Relaxed structures: Cd2SSe

One point defect at a time was put into Cd2SSe: Se-on-S antisite; S-on-Se antisite. The perfect cell has 32 atoms. Its lattice was held, and the atoms relaxed.

A neutral Se-on-S antisite in Cd2SSe (Pmn21), 32-atom cell, relaxed in LDA (Quantum ESPRESSO):
32
Lattice="0 7.2247 6.793 0 -7.2247 6.793 8.3269 0 -6.793" pbc="T T T"
Cd 6.246 -0.659 -3.34
Se 4.161 0.648 -2.545
Cd 6.18 -3.037 -0.111
Cd 6.251 4.131 -0.046
Cd 4.149 0.685 0.052
S 4.157 -4.176 0.823
S 4.17 3.049 0.823
Se 2.092 -0.658 0.856
Se 6.224 -0.629 0.857
Cd 4.176 -4.145 3.324
Cd 4.151 3.08 3.324
Cd 0 3.079 3.414
Cd 2.081 -0.659 3.453
Cd 6.236 -0.685 3.454
S 2.093 -3.042 4.187
S 6.234 -3.047 4.245
Se 4.166 0.648 4.248
S 2.093 4.178 4.245
S 6.234 4.183 4.187
Se 0 0.631 4.282
Cd 2.147 -3.037 6.682
Cd 2.076 4.131 6.747
Cd 0 -6.624 6.816
Cd 4.178 0.685 6.845
Cd 0 0.66 6.881
Se 0 -4.168 7.613
Se 6.235 -0.658 7.649
S 0 3.04 7.628
Se 2.103 -0.629 7.65
Cd 0 3.081 10.138
Cd 2.091 -0.685 10.247
Se 0 0.629 11.015

A neutral S-on-Se antisite in Cd2SSe (Pmn21), 32-atom cell, relaxed in LDA (Quantum ESPRESSO):
32
Lattice="0 7.2247 6.793 0 -7.2247 6.793 8.3269 0 -6.793" pbc="T T T"
Cd 8.323 3.068 -3.461
Cd 6.257 -0.672 -3.331
Se 4.152 0.637 -2.567
Cd 6.227 -3.091 -0.057
Cd 6.263 4.134 -0.057
Cd 8.326 -6.537 0.039
Cd 4.164 0.688 0.039
S 4.144 -4.198 0.823
Se 2.082 -0.637 0.841
S 4.157 3.065 0.82
Se 6.247 -0.641 0.853
Cd 4.154 -4.134 3.337
Cd 4.167 3.068 3.332
Cd 2.082 -0.669 3.44
Cd 6.233 -0.672 3.462
S 6.245 -3.053 4.223
S 2.082 -3.033 4.246
S 2.082 4.187 4.192
S 6.245 4.172 4.223
Se 0.009 0.64 4.283
Se 4.154 0.64 4.283
Cd 2.082 4.152 6.704
Cd 2.082 -3.002 6.764
Cd 0.061 0.626 6.896
Cd 4.102 0.626 6.896
S 0.006 -4.159 7.613
S 2.082 -0.644 7.649
Se 6.243 -0.641 7.646
S 0.02 3.027 7.616
Cd 0.01 3.09 10.13
Cd 2.082 -0.675 10.163
Se 0.011 0.637 11.019
